Relaxed structures: InSb

In InSb, one Sb atom in 18 was replaced by Si, S or Sn. All runs used one cell of 36 atoms, in which the atoms and the lattice relaxed.

InSb (P3m1), relaxed in r2SCAN (our DFT code):
{"group": "P3m1", "cell": {"a": 4.623, "c": 7.609}, "sites": [["In", "1b", "1/3", "2/3", 0.0002], ["In", "1c", "2/3", "1/3", 0.5002], ["Sb", "1b", "1/3", "2/3", 0.626], ["Sb", "1c", "2/3", "1/3", 0.1261]]}

InSb (P3m1), relaxed in BEEF-vdW (VASP):
{"group": "P3m1", "cell": {"a": 4.719, "c": 7.785}, "sites": [["In", "1b", "1/3", "2/3", 0.9999], ["In", "1c", "2/3", "1/3", 0.4998], ["Sb", "1b", "1/3", "2/3", 0.6264], ["Sb", "1c", "2/3", "1/3", 0.1265]]}

InSb (started in P3m1), relaxed in HSE06 (our DFT code):
{"group": "P6_3mc", "cell": {"a": 4.618, "c": 7.594}, "sites": [["In", "2b", "1/3", "2/3", 0.0003], ["Sb", "2b", "1/3", "2/3", 0.626]]}

Si substituting for Sb in InSb (P3m1), 1 in 18, relaxed in r2SCAN (our DFT code):
{"group": "R3m", "cell": {"a": 13.793, "c": 22.716}, "sites": [["In", "3a", 0, 0, 0.2223], ["In", "3a", 0, 0, 0.5551], ["In", "3a", 0, 0, 0.899], ["In", "9b", 0.2053, 0.1026, 0.0524], ["In", "9b", 0.2216, 0.4432, 0.0546], ["In", "9b", 0.2221, 0.1111, 0.723], ["In", "18c", 0.0008, 0.3334, 0.889], ["Sb", "3a", 0, 0, 0.3469], ["Sb", "3a", 0, 0, 0.68], ["Sb", "9b", 0.2187, 0.1094, 0.8479], ["Sb", "9b", 0.2217, 0.1109, 0.1782], ["Sb", "9b", 0.222, 0.4441, 0.1797], ["Sb", "18c", 0.0032, 0.3346, 0.6806], ["Si", "3a", 0, 0, 0.0137]]}

Si substituting for Sb in InSb (P3m1), 1 in 18, relaxed in PBEsol (our DFT code):
{"group": "R3m", "cell": {"a": 13.714, "c": 22.562}, "sites": [["In", "3a", 0, 0, 0.2222], ["In", "3a", 0, 0, 0.5549], ["In", "3a", 0, 0, 0.899], ["In", "9b", 0.2054, 0.1027, 0.0525], ["In", "9b", 0.2216, 0.4431, 0.0545], ["In", "9b", 0.2221, 0.1111, 0.723], ["In", "18c", 0.0007, 0.3334, 0.889], ["Sb", "3a", 0, 0, 0.347], ["Sb", "3a", 0, 0, 0.6799], ["Sb", "9b", 0.2185, 0.1092, 0.848], ["Sb", "9b", 0.2218, 0.1109, 0.1782], ["Sb", "9b", 0.222, 0.444, 0.1797], ["Sb", "18c", 0.0034, 0.3346, 0.6807], ["Si", "3a", 0, 0, 0.0138]]}

Si substituting for Sb in InSb (P3m1), 1 in 18, relaxed in BEEF-vdW (VASP):
{"group": "R3m", "cell": {"a": 14.075, "c": 23.256}, "sites": [["In", "3a", 0, 0, 0.2225], ["In", "3a", 0, 0, 0.5551], ["In", "3a", 0, 0, 0.8995], ["In", "9b", 0.205, 0.1025, 0.0525], ["In", "9b", 0.2216, 0.4432, 0.0547], ["In", "9b", 0.2218, 0.1109, 0.7233], ["In", "18c", 0.0009, 0.3338, 0.8891], ["Sb", "3a", 0, 0, 0.3468], ["Sb", "3a", 0, 0, 0.6799], ["Sb", "9b", 0.2186, 0.1093, 0.848], ["Sb", "9b", 0.2217, 0.1108, 0.1779], ["Sb", "9b", 0.2221, 0.4442, 0.1796], ["Sb", "18c", 0.0032, 0.3347, 0.6805], ["Si", "3a", 0, 0, 0.0136]]}

Si substituting for Sb in InSb (P3m1), 1 in 18, relaxed in HSE06 (our DFT code):
{"group": "R3m", "cell": {"a": 13.776, "c": 22.721}, "sites": [["In", "3a", 0, 0, 0.2224], ["In", "3a", 0, 0, 0.5552], ["In", "3a", 0, 0, 0.8988], ["In", "9b", 0.2055, 0.1027, 0.0526], ["In", "9b", 0.2216, 0.4432, 0.0547], ["In", "9b", 0.2222, 0.4444, 0.3897], ["In", "18c", 0.0001, 0.3341, 0.5557], ["Sb", "3a", 0, 0, 0.3469], ["Sb", "3a", 0, 0, 0.6799], ["Sb", "9b", 0.2188, 0.1094, 0.8478], ["Sb", "9b", 0.2216, 0.1108, 0.1782], ["Sb", "9b", 0.222, 0.444, 0.1797], ["Sb", "18c", 0.0031, 0.3346, 0.6805], ["Si", "3a", 0, 0, 0.0136]]}

S substituting for Sb in InSb (P3m1), 1 in 18, relaxed in r2SCAN (our DFT code):
{"group": "R3m", "cell": {"a": 13.888, "c": 22.627}, "sites": [["In", "3a", 0, 0, 0.2222], ["In", "3a", 0, 0, 0.5564], ["In", "3a", 0, 0, 0.8933], ["In", "9b", 0.2135, 0.1067, 0.0511], ["In", "9b", 0.2213, 0.1106, 0.7239], ["In", "9b", 0.2216, 0.1108, 0.3889], ["In", "18c", 0.0005, 0.3311, 0.2214], ["S", "3a", 0, 0, 0.0128], ["Sb", "3a", 0, 0, 0.3473], ["Sb", "3a", 0, 0, 0.6817], ["Sb", "9b", 0.2195, 0.1097, 0.1775], ["Sb", "9b", 0.2214, 0.1107, 0.514], ["Sb", "9b", 0.2218, 0.1109, 0.8504], ["Sb", "18c", 0.0004, 0.3348, 0.6805]]}

S substituting for Sb in InSb (P3m1), 1 in 18, relaxed in PBEsol (our DFT code):
{"group": "R3m", "cell": {"a": 13.81, "c": 22.463}, "sites": [["In", "3a", 0, 0, 0.2222], ["In", "3a", 0, 0, 0.5564], ["In", "3a", 0, 0, 0.8936], ["In", "9b", 0.2134, 0.1067, 0.0507], ["In", "9b", 0.2211, 0.1105, 0.7241], ["In", "9b", 0.2216, 0.1108, 0.3887], ["In", "18c", 0.0007, 0.331, 0.2212], ["S", "3a", 0, 0, 0.0129], ["Sb", "3a", 0, 0, 0.3473], ["Sb", "3a", 0, 0, 0.6819], ["Sb", "9b", 0.2194, 0.1097, 0.1773], ["Sb", "9b", 0.2212, 0.1106, 0.5141], ["Sb", "9b", 0.2219, 0.111, 0.8507], ["Sb", "18c", 0.0002, 0.3345, 0.6805]]}

S substituting for Sb in InSb (P3m1), 1 in 18, relaxed in BEEF-vdW (VASP):
{"group": "R3m", "cell": {"a": 14.17, "c": 23.103}, "sites": [["In", "3a", 0, 0, 0.2226], ["In", "3a", 0, 0, 0.5562], ["In", "3a", 0, 0, 0.8928], ["In", "9b", 0.2133, 0.1067, 0.0511], ["In", "9b", 0.221, 0.1105, 0.7239], ["In", "9b", 0.2216, 0.1108, 0.3888], ["In", "18c", 0.0006, 0.3311, 0.2214], ["S", "3a", 0, 0, 0.0125], ["Sb", "3a", 0, 0, 0.3475], ["Sb", "3a", 0, 0, 0.6816], ["Sb", "9b", 0.2192, 0.1096, 0.1776], ["Sb", "9b", 0.2214, 0.1107, 0.514], ["Sb", "9b", 0.2222, 0.1111, 0.8504], ["Sb", "18c", 0.0003, 0.3349, 0.6805]]}

S substituting for Sb in InSb (P3m1), 1 in 18, relaxed in HSE06 (our DFT code):
{"group": "R3m", "cell": {"a": 13.847, "c": 22.639}, "sites": [["In", "3a", 0, 0, 0.2227], ["In", "3a", 0, 0, 0.5565], ["In", "3a", 0, 0, 0.8934], ["In", "9b", 0.2129, 0.1065, 0.0514], ["In", "9b", 0.2216, 0.1108, 0.7238], ["In", "9b", 0.2221, 0.1111, 0.3888], ["In", "18c", 0.0002, 0.3312, 0.2216], ["S", "3a", 0, 0, 0.0125], ["Sb", "3a", 0, 0, 0.3475], ["Sb", "3a", 0, 0, 0.6816], ["Sb", "9b", 0.2196, 0.1098, 0.1777], ["Sb", "9b", 0.2215, 0.1107, 0.8499], ["Sb", "9b", 0.2216, 0.1108, 0.5139], ["Sb", "18c", 0.0005, 0.3324, 0.0137]]}

Sn substituting for Sb in InSb (P3m1), 1 in 18, relaxed in r2SCAN (our DFT code):
{"group": "R3m", "cell": {"a": 13.86, "c": 22.827}, "sites": [["In", "3a", 0, 0, 0.222], ["In", "3a", 0, 0, 0.5551], ["In", "3a", 0, 0, 0.8913], ["In", "9b", 0.2178, 0.1089, 0.0556], ["In", "9b", 0.2219, 0.4437, 0.0549], ["In", "9b", 0.2219, 0.4438, 0.3884], ["In", "18c", 0.0009, 0.3337, 0.5559], ["Sb", "3a", 0, 0, 0.3468], ["Sb", "3a", 0, 0, 0.6799], ["Sb", "9b", 0.2211, 0.1106, 0.846], ["Sb", "9b", 0.2216, 0.4433, 0.8471], ["Sb", "9b", 0.222, 0.4441, 0.1799], ["Sb", "18c", 0.0012, 0.3334, 0.6804], ["Sn", "3a", 0, 0, 0.0133]]}

Sn substituting for Sb in InSb (P3m1), 1 in 18, relaxed in PBEsol (our DFT code):
{"group": "R3m", "cell": {"a": 13.786, "c": 22.748}, "sites": [["In", "3a", 0, 0, 0.2221], ["In", "3a", 0, 0, 0.5552], ["In", "3a", 0, 0, 0.891], ["In", "9b", 0.2184, 0.1092, 0.0559], ["In", "9b", 0.2219, 0.4439, 0.0551], ["In", "9b", 0.222, 0.444, 0.3885], ["In", "18c", 0.0008, 0.3336, 0.5559], ["Sb", "3a", 0, 0, 0.3467], ["Sb", "3a", 0, 0, 0.6799], ["Sb", "9b", 0.2211, 0.1106, 0.8459], ["Sb", "9b", 0.2216, 0.4432, 0.847], ["Sb", "9b", 0.2221, 0.4442, 0.1799], ["Sb", "18c", 0.0013, 0.3336, 0.6803], ["Sn", "3a", 0, 0, 0.013]]}

Sn substituting for Sb in InSb (P3m1), 1 in 18, relaxed in BEEF-vdW (VASP):
{"group": "R3m", "cell": {"a": 14.153, "c": 23.382}, "sites": [["In", "3a", 0, 0, 0.2221], ["In", "3a", 0, 0, 0.5553], ["In", "3a", 0, 0, 0.8909], ["In", "9b", 0.2189, 0.1094, 0.0559], ["In", "9b", 0.222, 0.444, 0.3886], ["In", "9b", 0.222, 0.444, 0.0551], ["In", "18c", 0.0007, 0.3335, 0.5559], ["Sb", "3a", 0, 0, 0.3467], ["Sb", "3a", 0, 0, 0.6799], ["Sb", "9b", 0.2213, 0.1107, 0.8459], ["Sb", "9b", 0.2216, 0.4431, 0.847], ["Sb", "9b", 0.2222, 0.4443, 0.1798], ["Sb", "18c", 0.001, 0.3334, 0.6802], ["Sn", "3a", 0, 0, 0.0131]]}

Sn substituting for Sb in InSb (P3m1), 1 in 18, relaxed in HSE06 (our DFT code):
{"group": "R3m", "cell": {"a": 13.843, "c": 22.832}, "sites": [["In", "3a", 0, 0, 0.222], ["In", "3a", 0, 0, 0.5552], ["In", "3a", 0, 0, 0.8911], ["In", "9b", 0.2181, 0.1091, 0.0558], ["In", "9b", 0.2219, 0.4438, 0.3885], ["In", "9b", 0.2219, 0.4438, 0.055], ["In", "18c", 0.001, 0.3337, 0.5559], ["Sb", "3a", 0, 0, 0.3467], ["Sb", "3a", 0, 0, 0.6799], ["Sb", "9b", 0.2212, 0.1106, 0.846], ["Sb", "9b", 0.2216, 0.4433, 0.8471], ["Sb", "9b", 0.222, 0.4441, 0.1799], ["Sb", "18c", 0.0012, 0.3334, 0.6803], ["Sn", "3a", 0, 0, 0.0132]]}
